Relaxed structures from a DFT study of interstitial Mg in BAs (F-43m)

They can include metastable forms and reference structures, such as a clean host or a free molecule. Learned potentials proposed many of the starting structures, and made any amorphous part.

A periodic cell (As27B27Mg, charge +2), relaxed in r2SCAN:
55
Lattice="-7.1767 0 7.1767 0 7.1767 7.1767 -7.1767 7.1767 0" pbc="T T T"
B -2.369 2.368 0.033
B -4.807 4.805 0.032
B -7.176 7.174 0.02
B -2.377 0.022 2.382
B -4.782 2.394 2.401
B -0.022 2.375 2.382
B -7.154 4.798 2.382
B -2.395 4.779 2.4
B -4.8 7.151 2.382
As -3.588 3.587 3.585
As -5.977 5.974 3.59
As -8.377 8.376 3.589
B -4.811 0.025 4.817
B -7.153 2.364 4.817
B -2.396 2.395 4.784
B -9.521 4.829 4.838
B -4.781 4.777 4.784
B -0.024 4.809 4.817
B -2.365 7.149 4.817
B -7.176 7.175 4.774
B -4.829 9.518 4.839
As -5.977 3.59 5.976
As -8.349 6.003 5.996
As -3.592 5.974 5.976
As -6.003 8.347 5.996
As -10.76 8.377 5.976
As -8.377 10.76 5.976
B -4.804 2.371 7.16
B -7.18 4.772 7.176
B -2.373 4.802 7.16
B -9.58 7.172 7.176
B -4.773 7.178 7.176
B -7.173 9.578 7.176
As -6.011 6.009 8.335
As -8.344 8.342 8.335
As -10.764 10.763 8.256
As -8.374 3.591 8.376
As -10.759 5.976 8.376
As -13.157 8.37 8.377
As -3.594 8.374 8.376
As -5.979 10.758 8.375
As -8.373 13.155 8.378
B -4.847 4.846 9.515
B -9.508 9.505 9.514
B -7.177 7.175 9.582
As -8.375 5.976 10.758
As -10.75 8.251 10.767
As -5.979 8.375 10.758
As -8.257 10.749 10.766
As -13.273 10.779 10.766
Mg -10.766 10.765 10.765
As -10.781 13.275 10.767
As -8.366 8.364 13.168
As -13.163 13.162 13.167
As -10.765 10.762 13.279

A periodic cell (As27B27Mg), relaxed in r2SCAN:
55
Lattice="-7.1767 0 7.1767 0 7.1767 7.1767 -7.1767 7.1767 0" pbc="T T T"
B -2.374 2.371 0.026
B -4.802 4.801 0.026
B -7.176 7.175 0.013
B -2.367 0.028 2.387
B -4.779 2.397 2.399
B -0.028 2.364 2.387
B -7.147 4.81 2.388
B -2.397 4.776 2.4
B -4.81 7.144 2.387
As -3.588 3.586 3.586
As -5.983 5.98 3.589
As -8.37 8.37 3.588
B -4.8 0.023 4.815
B -7.154 2.375 4.815
B -9.511 4.84 4.847
B -4.783 4.781 4.792
B -0.023 4.798 4.816
B -7.176 7.175 4.795
B -2.377 7.15 4.815
B -4.84 9.506 4.844
B -9.57 9.567 4.792
As -5.981 3.589 5.976
As -8.346 6.005 5.996
As -3.591 5.977 5.976
As -6.007 8.345 5.996
As -10.762 8.372 5.976
As -8.373 10.76 5.976
B -4.802 2.373 7.171
B -7.181 4.771 7.189
B -2.375 4.799 7.172
B -9.581 7.17 7.188
B -4.772 7.179 7.188
B -7.172 9.579 7.188
As -6.005 6.002 8.342
As -8.349 8.348 8.342
As -10.764 10.762 8.256
As -8.374 3.585 8.367
As -10.765 5.975 8.368
As -13.163 8.365 8.368
As -3.588 8.375 8.367
As -5.979 10.764 8.367
As -8.367 13.162 8.368
B -4.843 4.843 9.539
B -9.515 9.507 9.538
B -7.177 7.176 9.588
As -10.769 8.245 10.749
As -13.281 10.76 10.75
As -8.376 5.974 10.756
As -5.978 8.376 10.756
Mg -10.766 10.765 10.768
As -8.25 10.769 10.751
As -10.761 13.281 10.75
As -8.37 8.368 13.152
As -13.159 13.157 13.152
As -10.762 10.764 13.251

A periodic cell (As27B27Mg, charge +1, atomic moments summing to 0.4 μB), relaxed in r2SCAN:
55
Lattice="-7.1767 0 7.1767 0 7.1767 7.1767 -7.1767 7.1767 0" pbc="T T T"
B -2.372 2.37 0.03
B -4.805 4.803 0.03
B -7.176 7.175 0.017
B -2.372 0.025 2.386
B -4.781 2.395 2.4
B -0.024 2.37 2.386
B -7.152 4.803 2.386
B -2.395 4.778 2.4
B -4.804 7.148 2.386
As -3.588 3.586 3.585
As -5.981 5.977 3.588
As -8.372 8.372 3.587
B -4.805 0.024 4.816
B -7.153 2.37 4.816
B -2.394 2.392 4.788
B -9.518 4.835 4.844
B -4.782 4.78 4.788
B -0.024 4.803 4.816
B -2.371 7.149 4.816
B -7.176 7.175 4.785
B -4.834 9.514 4.844
As -5.978 3.589 5.976
As -8.348 6.004 5.995
As -3.592 5.975 5.976
As -6.005 8.346 5.996
As -10.761 8.374 5.976
As -8.375 10.76 5.976
B -4.803 2.372 7.166
B -7.181 4.772 7.182
B -2.374 4.801 7.166
B -9.58 7.171 7.182
B -4.773 7.179 7.182
B -7.173 9.578 7.182
As -6.008 6.006 8.338
As -8.346 8.344 8.338
As -10.765 10.763 8.255
As -8.374 3.588 8.371
As -10.762 5.976 8.372
As -13.16 8.368 8.373
As -3.591 8.374 8.371
As -5.979 10.762 8.371
As -8.37 13.158 8.373
B -4.844 4.845 9.525
B -9.51 9.505 9.526
B -7.177 7.175 9.584
As -8.375 5.975 10.757
As -10.759 8.249 10.758
As -5.978 8.375 10.757
As -13.276 10.769 10.758
Mg -10.765 10.764 10.765
As -8.254 10.758 10.758
As -10.771 13.277 10.758
As -8.368 8.367 13.16
As -13.161 13.16 13.159
As -10.765 10.763 13.265

A periodic cell (As64B64Mg), relaxed in r2SCAN:
129
Lattice="-9.5689 0 9.5689 0 9.5689 9.5689 -9.5689 9.5689 0" pbc="T T T"
B -2.391 2.392 0.011
B -4.771 4.763 0.04
B -7.212 7.188 0.05
B -9.576 9.565 0.017
B -4.783 2.388 2.4
B -7.181 4.782 2.405
B -2.394 4.78 2.403
B -9.571 7.173 2.399
B -4.79 7.175 2.407
B -11.95 9.567 2.393
B -7.183 9.567 2.404
B -9.57 11.96 2.401
As -3.591 3.588 3.6
As -5.984 5.982 3.6
As -8.377 8.375 3.595
As -10.762 10.769 3.594
B -4.763 0.015 4.771
B -7.176 2.388 4.794
B -9.566 4.782 4.788
B -4.786 4.782 4.795
B -0.034 4.761 4.779
B -11.919 7.191 4.756
B -7.179 7.177 4.792
B -2.397 7.175 4.799
B -9.566 9.568 4.788
B -4.787 9.568 4.794
B -7.197 11.938 4.772
B -11.958 11.956 4.792
As -5.98 3.588 5.989
As -8.372 5.982 5.986
As -3.592 5.981 5.994
As -10.751 8.382 5.982
As -5.981 8.375 5.989
As -13.153 10.773 5.988
As -8.381 10.764 5.99
As -10.775 13.154 5.994
B -7.196 0.013 7.207
B -9.571 2.388 7.189
B -11.932 4.765 7.198
B -7.175 4.782 7.184
B -14.295 7.21 7.243
B -9.563 7.175 7.18
B -4.784 7.177 7.186
B -0.044 7.188 7.223
B -11.953 9.568 7.176
B -7.176 9.569 7.183
B -2.397 9.568 7.192
B -4.763 11.936 7.205
B -14.354 11.956 7.185
B -9.579 11.951 7.182
B -11.964 14.351 7.19
B -7.252 14.296 7.255
As -8.371 3.589 8.381
As -10.752 5.986 8.384
As -5.977 5.982 8.379
As -13.132 8.402 8.408
As -8.371 8.376 8.379
As -3.587 8.374 8.384
As -15.55 10.772 8.388
As -10.768 10.767 8.383
As -5.981 10.763 8.387
As -8.414 13.134 8.418
As -13.157 13.158 8.381
As -10.779 15.552 8.4
B -9.567 4.78 9.577
B -11.954 7.168 9.584
B -7.17 7.175 9.572
B -14.362 9.567 9.586
B -9.568 9.566 9.575
B -4.779 9.568 9.574
B -16.748 11.955 9.58
B -11.962 11.959 9.577
B -7.175 11.952 9.585
B -14.35 14.351 9.574
B -9.583 14.351 9.592
B -11.959 16.741 9.581
As -10.764 3.592 10.775
As -13.155 5.986 10.785
As -8.375 5.986 10.761
As -15.556 8.381 10.787
As -10.765 8.377 10.775
As -5.972 8.382 10.76
As -17.945 10.767 10.776
As -13.158 10.768 10.772
As -8.375 10.765 10.775
As -3.586 10.767 10.772
As -15.546 13.155 10.763
As -10.765 13.159 10.775
As -5.986 13.154 10.785
As -13.142 15.553 10.758
As -8.39 15.551 10.788
As -10.764 17.943 10.775
B -7.188 4.764 11.937
B -4.748 7.189 11.926
B -9.577 7.165 11.963
B -11.962 9.568 11.971
B -7.166 9.567 11.96
B -14.358 11.953 11.962
B -9.569 11.957 11.97
B -11.947 14.354 11.955
As -15.529 15.563 13.034
As -8.401 8.4 13.139
As -13.123 13.137 13.126
As -10.75 15.553 13.149
As -10.777 5.985 13.163
As -13.159 8.377 13.167
As -15.549 10.764 13.159
As -10.763 10.768 13.167
As -5.98 10.773 13.158
As -17.945 13.167 13.162
As -8.375 13.156 13.164
As -13.146 17.948 13.151
B -7.235 7.213 14.307
B -14.287 14.293 14.291
B -9.578 9.566 14.372
B -11.954 11.954 14.365
As -13.037 15.564 15.543
As -10.777 8.381 15.567
As -13.153 10.762 15.557
As -8.38 10.771 15.56
As -15.542 13.061 15.556
As -10.753 13.155 15.554
Mg -15.556 15.541 15.556
As -18.079 15.562 15.575
As -15.543 18.056 15.559
As -10.767 10.767 17.954
As -13.156 13.165 17.952
As -17.956 17.946 17.963
As -15.56 15.562 18.076

A periodic cell (As64B64Mg, charge +1, atomic moments summing to 0.4 μB), relaxed in r2SCAN:
129
Lattice="-9.5689 0 9.5689 0 9.5689 9.5689 -9.5689 9.5689 0" pbc="T T T"
B -2.385 2.384 0.011
B -4.763 4.759 0.033
B -7.207 7.193 0.041
B -9.576 9.568 0.012
B -4.781 2.388 2.398
B -7.177 4.785 2.399
B -2.393 4.778 2.399
B -9.57 7.173 2.397
B -4.787 7.174 2.4
B -11.95 9.569 2.388
B -7.182 9.567 2.4
B -9.573 11.954 2.392
As -3.591 3.591 3.596
As -5.982 5.983 3.596
As -8.374 8.372 3.593
As -10.764 10.766 3.594
B -4.761 0.02 4.767
B -7.175 2.392 4.79
B -9.566 4.783 4.787
B -4.786 4.784 4.791
B -0.033 4.759 4.77
B -11.924 7.194 4.759
B -7.177 7.175 4.789
B -2.396 7.175 4.792
B -9.566 9.567 4.783
B -4.786 9.568 4.79
B -7.2 11.934 4.767
B -11.961 11.958 4.785
As -5.981 3.591 5.986
As -8.372 5.982 5.983
As -3.591 5.983 5.987
As -10.751 8.382 5.983
As -5.98 8.374 5.984
As -13.151 10.776 5.986
As -8.382 10.759 5.987
As -10.777 13.153 5.988
B -7.198 0.021 7.203
B -9.569 2.389 7.183
B -11.931 4.762 7.201
B -7.176 4.785 7.179
B -14.296 7.22 7.243
B -9.564 7.174 7.177
B -4.785 7.176 7.181
B -0.039 7.192 7.212
B -11.953 9.572 7.173
B -7.174 9.568 7.178
B -2.395 9.567 7.185
B -4.761 11.933 7.204
B -14.355 11.96 7.18
B -9.578 11.953 7.176
B -7.244 14.298 7.246
B -11.963 14.354 7.183
As -8.371 3.59 8.375
As -10.752 5.985 8.384
As -5.979 5.983 8.375
As -13.129 8.404 8.408
As -8.369 8.374 8.372
As -3.588 8.372 8.379
As -15.549 10.775 8.385
As -10.767 10.768 8.38
As -5.98 10.759 8.385
As -8.409 13.132 8.412
As -13.159 13.162 8.374
As -10.777 15.553 8.392
B -9.567 4.779 9.572
B -11.954 7.168 9.582
B -7.173 7.175 9.568
B -14.36 9.572 9.583
B -9.565 9.565 9.568
B -4.779 9.566 9.571
B -16.749 11.959 9.573
B -11.964 11.964 9.57
B -7.171 11.953 9.582
B -14.352 14.353 9.569
B -9.579 14.354 9.584
B -11.96 16.742 9.575
As -10.764 3.592 10.771
As -13.153 5.982 10.782
As -8.378 5.986 10.757
As -15.553 8.382 10.783
As -10.765 8.38 10.77
As -5.977 8.381 10.757
As -17.94 10.766 10.77
As -13.155 10.769 10.769
As -8.377 10.767 10.77
As -3.589 10.765 10.77
As -15.547 13.154 10.759
As -10.765 13.16 10.77
As -5.981 13.153 10.782
As -13.146 15.553 10.756
As -8.387 15.552 10.783
As -10.764 17.938 10.77
B -7.194 4.763 11.933
B -4.754 7.192 11.927
B -9.579 7.168 11.957
B -11.965 9.566 11.968
B -7.168 9.572 11.955
B -14.358 11.954 11.957
B -9.566 11.964 11.967
B -11.95 14.356 11.953
As -15.539 15.558 13.035
As -8.404 8.404 13.132
As -13.125 13.135 13.127
As -13.147 17.949 13.149
As -10.777 5.984 13.158
As -13.16 8.373 13.165
As -15.549 10.761 13.155
As -10.764 10.768 13.159
As -5.981 10.774 13.157
As -17.948 13.159 13.155
As -8.37 13.161 13.163
As -10.753 15.552 13.151
B -7.237 7.224 14.3
B -14.292 14.293 14.295
B -9.579 9.572 14.365
B -11.953 11.954 14.361
As -10.777 8.381 15.558
As -13.151 10.76 15.554
As -8.38 10.774 15.554
As -15.543 13.051 15.553
As -10.754 13.153 15.553
Mg -15.555 15.545 15.551
As -18.074 15.558 15.562
As -13.037 15.557 15.55
As -15.546 18.058 15.556
As -10.765 10.765 17.945
As -13.149 13.154 17.953
As -17.953 17.947 17.956
As -15.552 15.558 18.071

A periodic cell (As64B64Mg, charge +2), relaxed in r2SCAN:
129
Lattice="-9.5689 0 9.5689 0 9.5689 9.5689 -9.5689 9.5689 0" pbc="T T T"
B -0.004 0.005 0.004
B -2.39 2.392 0.002
B -4.763 4.761 0.035
B -7.202 7.201 0.036
B -2.39 0.004 2.39
B -4.777 2.393 2.392
B -0.001 2.392 2.39
B -7.176 4.786 2.4
B -2.392 4.778 2.392
B -9.57 7.185 2.392
B -4.786 7.176 2.399
B -7.184 9.571 2.392
As -3.59 3.591 3.589
As -5.981 5.981 3.594
As -8.372 8.372 3.589
As -10.764 10.766 3.584
B -4.76 0.038 4.761
B -7.175 2.399 4.787
B -2.392 2.393 4.777
B -9.562 4.785 4.786
B -4.785 4.785 4.785
B -0.037 4.761 4.762
B -11.923 7.202 4.759
B -7.177 7.178 4.785
B -2.399 7.176 4.787
B -9.569 9.57 4.776
B -4.785 9.562 4.786
B -7.201 11.925 4.762
As -5.981 3.594 5.981
As -8.368 5.981 5.981
As -3.593 5.981 5.982
As -10.749 8.382 5.982
As -5.981 8.368 5.982
As -8.382 10.749 5.983
As -13.148 10.782 5.983
As -10.782 13.149 5.984
B -7.2 0.035 7.2
B -9.57 2.393 7.183
B -4.787 2.4 7.176
B -11.927 4.763 7.198
B -7.178 4.785 7.178
B -2.4 4.786 7.177
B -14.296 7.232 7.236
B -9.563 7.176 7.175
B -4.784 7.178 7.178
B -0.036 7.2 7.202
B -11.953 9.578 7.168
B -7.176 9.562 7.176
B -2.392 9.57 7.183
B -4.762 11.927 7.2
B -9.58 11.951 7.17
B -7.235 14.294 7.236
As -8.373 3.589 8.372
As -10.75 5.982 8.38
As -5.98 5.981 8.368
As -13.125 8.406 8.405
As -8.374 8.373 8.374
As -3.589 8.373 8.372
As -5.983 10.75 8.381
As -15.548 10.781 8.381
As -10.766 10.763 8.376
As -8.409 13.122 8.406
As -13.157 13.155 8.374
As -10.781 15.547 8.382
B -7.184 2.393 9.57
B -9.569 4.779 9.569
B -4.786 4.786 9.563
B -11.955 7.168 9.576
B -7.175 7.176 9.563
B -2.392 7.185 9.57
B -14.363 9.576 9.576
B -9.569 9.567 9.57
B -4.777 9.571 9.57
B -11.962 11.961 9.569
B -7.169 11.953 9.577
B -9.578 14.362 9.578
As -5.982 8.382 10.75
As -10.765 3.585 10.765
As -13.15 5.982 10.78
As -8.381 5.982 10.75
As -15.549 8.381 10.781
As -10.767 8.371 10.764
As -17.945 10.766 10.766
As -13.156 10.762 10.763
As -8.373 10.764 10.764
As -3.584 10.766 10.764
As -15.547 13.148 10.751
As -5.984 13.149 10.781
As -10.763 13.153 10.764
As -13.148 15.547 10.75
As -8.382 15.547 10.782
As -10.766 17.946 10.765
B -7.198 4.762 11.927
B -4.76 7.201 11.925
B -9.577 7.169 11.953
B -11.961 9.568 11.962
B -7.169 9.577 11.953
B -14.359 11.952 11.952
B -9.568 11.96 11.962
B -11.951 14.36 11.951
As -15.548 15.551 13.035
As -10.781 5.983 13.149
As -8.404 8.404 13.124
As -15.546 10.75 13.149
As -5.983 10.781 13.148
As -13.123 13.125 13.123
As -10.749 15.546 13.148
As -13.156 8.372 13.156
As -10.763 10.762 13.157
As -17.944 13.154 13.154
As -8.373 13.155 13.156
As -13.153 17.947 13.153
B -7.235 7.233 14.297
B -14.295 14.293 14.297
B -9.575 9.576 14.361
B -11.952 11.952 14.36
As -10.78 8.381 15.548
As -13.149 10.751 15.547
As -8.381 10.78 15.548
As -15.551 13.035 15.55
As -10.751 13.149 15.547
As -13.034 15.553 15.548
As -15.547 18.066 15.549
As -18.066 15.549 15.55
Mg -15.549 15.548 15.55
As -10.766 10.766 17.944
As -13.153 13.154 17.945
As -17.947 17.948 17.947
As -15.551 15.55 18.065

A periodic cell (As27B27Mg, charge +2), relaxed in HSE06:
55
Lattice="-7.1767 0 7.1767 0 7.1767 7.1767 -7.1767 7.1767 0" pbc="T T T"
B -2.369 2.368 0.033
B -4.807 4.805 0.032
B -7.176 7.174 0.02
B -2.377 0.022 2.382
B -4.782 2.394 2.401
B -0.022 2.375 2.382
B -7.154 4.798 2.382
B -2.395 4.779 2.4
B -4.8 7.151 2.382
As -3.588 3.587 3.585
As -5.977 5.974 3.59
As -8.377 8.376 3.589
B -4.811 0.025 4.817
B -7.153 2.364 4.817
B -2.396 2.395 4.784
B -9.521 4.829 4.838
B -4.781 4.777 4.784
B -0.024 4.809 4.817
B -2.365 7.149 4.817
B -7.176 7.175 4.774
B -4.829 9.518 4.839
As -5.977 3.59 5.976
As -8.349 6.003 5.996
As -3.592 5.974 5.976
As -6.003 8.347 5.996
As -10.76 8.377 5.976
As -8.377 10.76 5.976
B -4.804 2.371 7.16
B -7.18 4.772 7.176
B -2.373 4.802 7.16
B -9.58 7.172 7.176
B -4.773 7.178 7.176
B -7.173 9.578 7.176
As -6.011 6.009 8.335
As -8.344 8.342 8.335
As -10.764 10.763 8.256
As -8.374 3.591 8.376
As -10.759 5.976 8.376
As -13.157 8.37 8.377
As -3.594 8.374 8.376
As -5.979 10.758 8.375
As -8.373 13.155 8.378
B -4.847 4.846 9.515
B -9.508 9.505 9.514
B -7.177 7.175 9.582
As -8.375 5.976 10.758
As -10.75 8.251 10.767
As -5.979 8.375 10.758
As -8.257 10.749 10.766
As -13.273 10.779 10.766
Mg -10.766 10.765 10.765
As -10.781 13.275 10.767
As -8.366 8.364 13.168
As -13.163 13.162 13.167
As -10.765 10.762 13.279

A periodic cell (As27B27Mg, charge +1, net moment 1 μB), relaxed in HSE06:
55
Lattice="-7.1767 0 7.1767 0 7.1767 7.1767 -7.1767 7.1767 0" pbc="T T T"
B -2.372 2.37 0.03
B -4.805 4.803 0.03
B -7.176 7.175 0.017
B -2.372 0.025 2.386
B -4.781 2.395 2.4
B -0.024 2.37 2.386
B -7.152 4.803 2.386
B -2.395 4.778 2.4
B -4.804 7.148 2.386
As -3.588 3.586 3.585
As -5.981 5.977 3.588
As -8.372 8.372 3.587
B -4.805 0.024 4.816
B -7.153 2.37 4.816
B -2.394 2.392 4.788
B -9.518 4.835 4.844
B -4.782 4.78 4.788
B -0.024 4.803 4.816
B -2.371 7.149 4.816
B -7.176 7.175 4.785
B -4.834 9.514 4.844
As -5.978 3.589 5.976
As -8.348 6.004 5.995
As -3.592 5.975 5.976
As -6.005 8.346 5.996
As -10.761 8.374 5.976
As -8.375 10.76 5.976
B -4.803 2.372 7.166
B -7.181 4.772 7.182
B -2.374 4.801 7.166
B -9.58 7.171 7.182
B -4.773 7.179 7.182
B -7.173 9.578 7.182
As -6.008 6.006 8.338
As -8.346 8.344 8.338
As -10.765 10.763 8.255
As -8.374 3.588 8.371
As -10.762 5.976 8.372
As -13.16 8.368 8.373
As -3.591 8.374 8.371
As -5.979 10.762 8.371
As -8.37 13.158 8.373
B -4.844 4.845 9.525
B -9.51 9.505 9.526
B -7.177 7.175 9.584
As -8.375 5.975 10.757
As -10.759 8.249 10.758
As -5.978 8.375 10.757
As -13.276 10.769 10.758
Mg -10.765 10.764 10.765
As -8.254 10.758 10.758
As -10.771 13.277 10.758
As -8.368 8.367 13.16
As -13.161 13.16 13.159
As -10.765 10.763 13.265

A periodic cell (As27B27Mg), relaxed in HSE06:
55
Lattice="-7.1767 0 7.1767 0 7.1767 7.1767 -7.1767 7.1767 0" pbc="T T T"
B -2.374 2.371 0.026
B -4.802 4.801 0.026
B -7.176 7.175 0.013
B -2.367 0.028 2.387
B -4.779 2.397 2.399
B -0.028 2.364 2.387
B -7.147 4.81 2.388
B -2.397 4.776 2.4
B -4.81 7.144 2.387
As -3.588 3.586 3.586
As -5.983 5.98 3.589
As -8.37 8.37 3.588
B -4.8 0.023 4.815
B -7.154 2.375 4.815
B -9.511 4.84 4.847
B -4.783 4.781 4.792
B -0.023 4.798 4.816
B -7.176 7.175 4.795
B -2.377 7.15 4.815
B -4.84 9.506 4.844
B -9.57 9.567 4.792
As -5.981 3.589 5.976
As -8.346 6.005 5.996
As -3.591 5.977 5.976
As -6.007 8.345 5.996
As -10.762 8.372 5.976
As -8.373 10.76 5.976
B -4.802 2.373 7.171
B -7.181 4.771 7.189
B -2.375 4.799 7.172
B -9.581 7.17 7.188
B -4.772 7.179 7.188
B -7.172 9.579 7.188
As -6.005 6.002 8.342
As -8.349 8.348 8.342
As -10.764 10.762 8.256
As -8.374 3.585 8.367
As -10.765 5.975 8.368
As -13.163 8.365 8.368
As -3.588 8.375 8.367
As -5.979 10.764 8.367
As -8.367 13.162 8.368
B -4.843 4.843 9.539
B -9.515 9.507 9.538
B -7.177 7.176 9.588
As -10.769 8.245 10.749
As -13.281 10.76 10.75
As -8.376 5.974 10.756
As -5.978 8.376 10.756
Mg -10.766 10.765 10.768
As -8.25 10.769 10.751
As -10.761 13.281 10.75
As -8.37 8.368 13.152
As -13.159 13.157 13.152
As -10.762 10.764 13.251

A periodic cell (As27B27Mg, charge +2), relaxed in DD-RSH-CAM:
55
Lattice="-7.1767 0 7.1767 0 7.1767 7.1767 -7.1767 7.1767 0" pbc="T T T"
B -2.369 2.368 0.033
B -4.807 4.805 0.032
B -7.176 7.174 0.02
B -2.377 0.022 2.382
B -4.782 2.394 2.401
B -0.022 2.375 2.382
B -7.154 4.798 2.382
B -2.395 4.779 2.4
B -4.8 7.151 2.382
As -3.588 3.587 3.585
As -5.977 5.974 3.59
As -8.377 8.376 3.589
B -4.811 0.025 4.817
B -7.153 2.364 4.817
B -2.396 2.395 4.784
B -9.521 4.829 4.838
B -4.781 4.777 4.784
B -0.024 4.809 4.817
B -2.365 7.149 4.817
B -7.176 7.175 4.774
B -4.829 9.518 4.839
As -5.977 3.59 5.976
As -8.349 6.003 5.996
As -3.592 5.974 5.976
As -6.003 8.347 5.996
As -10.76 8.377 5.976
As -8.377 10.76 5.976
B -4.804 2.371 7.16
B -7.18 4.772 7.176
B -2.373 4.802 7.16
B -9.58 7.172 7.176
B -4.773 7.178 7.176
B -7.173 9.578 7.176
As -6.011 6.009 8.335
As -8.344 8.342 8.335
As -10.764 10.763 8.256
As -8.374 3.591 8.376
As -10.759 5.976 8.376
As -13.157 8.37 8.377
As -3.594 8.374 8.376
As -5.979 10.758 8.375
As -8.373 13.155 8.378
B -4.847 4.846 9.515
B -9.508 9.505 9.514
B -7.177 7.175 9.582
As -8.375 5.976 10.758
As -10.75 8.251 10.767
As -5.979 8.375 10.758
As -8.257 10.749 10.766
As -13.273 10.779 10.766
Mg -10.766 10.765 10.765
As -10.781 13.275 10.767
As -8.366 8.364 13.168
As -13.163 13.162 13.167
As -10.765 10.762 13.279

A periodic cell (As27B27Mg, charge +1, net moment 1 μB), relaxed in DD-RSH-CAM:
55
Lattice="-7.1767 0 7.1767 0 7.1767 7.1767 -7.1767 7.1767 0" pbc="T T T"
B -2.372 2.37 0.03
B -4.805 4.803 0.03
B -7.176 7.175 0.017
B -2.372 0.025 2.386
B -4.781 2.395 2.4
B -0.024 2.37 2.386
B -7.152 4.803 2.386
B -2.395 4.778 2.4
B -4.804 7.148 2.386
As -3.588 3.586 3.585
As -5.981 5.977 3.588
As -8.372 8.372 3.587
B -4.805 0.024 4.816
B -7.153 2.37 4.816
B -2.394 2.392 4.788
B -9.518 4.835 4.844
B -4.782 4.78 4.788
B -0.024 4.803 4.816
B -2.371 7.149 4.816
B -7.176 7.175 4.785
B -4.834 9.514 4.844
As -5.978 3.589 5.976
As -8.348 6.004 5.995
As -3.592 5.975 5.976
As -6.005 8.346 5.996
As -10.761 8.374 5.976
As -8.375 10.76 5.976
B -4.803 2.372 7.166
B -7.181 4.772 7.182
B -2.374 4.801 7.166
B -9.58 7.171 7.182
B -4.773 7.179 7.182
B -7.173 9.578 7.182
As -6.008 6.006 8.338
As -8.346 8.344 8.338
As -10.765 10.763 8.255
As -8.374 3.588 8.371
As -10.762 5.976 8.372
As -13.16 8.368 8.373
As -3.591 8.374 8.371
As -5.979 10.762 8.371
As -8.37 13.158 8.373
B -4.844 4.845 9.525
B -9.51 9.505 9.526
B -7.177 7.175 9.584
As -8.375 5.975 10.757
As -10.759 8.249 10.758
As -5.978 8.375 10.757
As -13.276 10.769 10.758
Mg -10.765 10.764 10.765
As -8.254 10.758 10.758
As -10.771 13.277 10.758
As -8.368 8.367 13.16
As -13.161 13.16 13.159
As -10.765 10.763 13.265

A periodic cell (As27B27Mg), relaxed in DD-RSH-CAM:
55
Lattice="-7.1767 0 7.1767 0 7.1767 7.1767 -7.1767 7.1767 0" pbc="T T T"
B -2.374 2.371 0.026
B -4.802 4.801 0.026
B -7.176 7.175 0.013
B -2.367 0.028 2.387
B -4.779 2.397 2.399
B -0.028 2.364 2.387
B -7.147 4.81 2.388
B -2.397 4.776 2.4
B -4.81 7.144 2.387
As -3.588 3.586 3.586
As -5.983 5.98 3.589
As -8.37 8.37 3.588
B -4.8 0.023 4.815
B -7.154 2.375 4.815
B -9.511 4.84 4.847
B -4.783 4.781 4.792
B -0.023 4.798 4.816
B -7.176 7.175 4.795
B -2.377 7.15 4.815
B -4.84 9.506 4.844
B -9.57 9.567 4.792
As -5.981 3.589 5.976
As -8.346 6.005 5.996
As -3.591 5.977 5.976
As -6.007 8.345 5.996
As -10.762 8.372 5.976
As -8.373 10.76 5.976
B -4.802 2.373 7.171
B -7.181 4.771 7.189
B -2.375 4.799 7.172
B -9.581 7.17 7.188
B -4.772 7.179 7.188
B -7.172 9.579 7.188
As -6.005 6.002 8.342
As -8.349 8.348 8.342
As -10.764 10.762 8.256
As -8.374 3.585 8.367
As -10.765 5.975 8.368
As -13.163 8.365 8.368
As -3.588 8.375 8.367
As -5.979 10.764 8.367
As -8.367 13.162 8.368
B -4.843 4.843 9.539
B -9.515 9.507 9.538
B -7.177 7.176 9.588
As -10.769 8.245 10.749
As -13.281 10.76 10.75
As -8.376 5.974 10.756
As -5.978 8.376 10.756
Mg -10.766 10.765 10.768
As -8.25 10.769 10.751
As -10.761 13.281 10.75
As -8.37 8.368 13.152
As -13.159 13.157 13.152
As -10.762 10.764 13.251
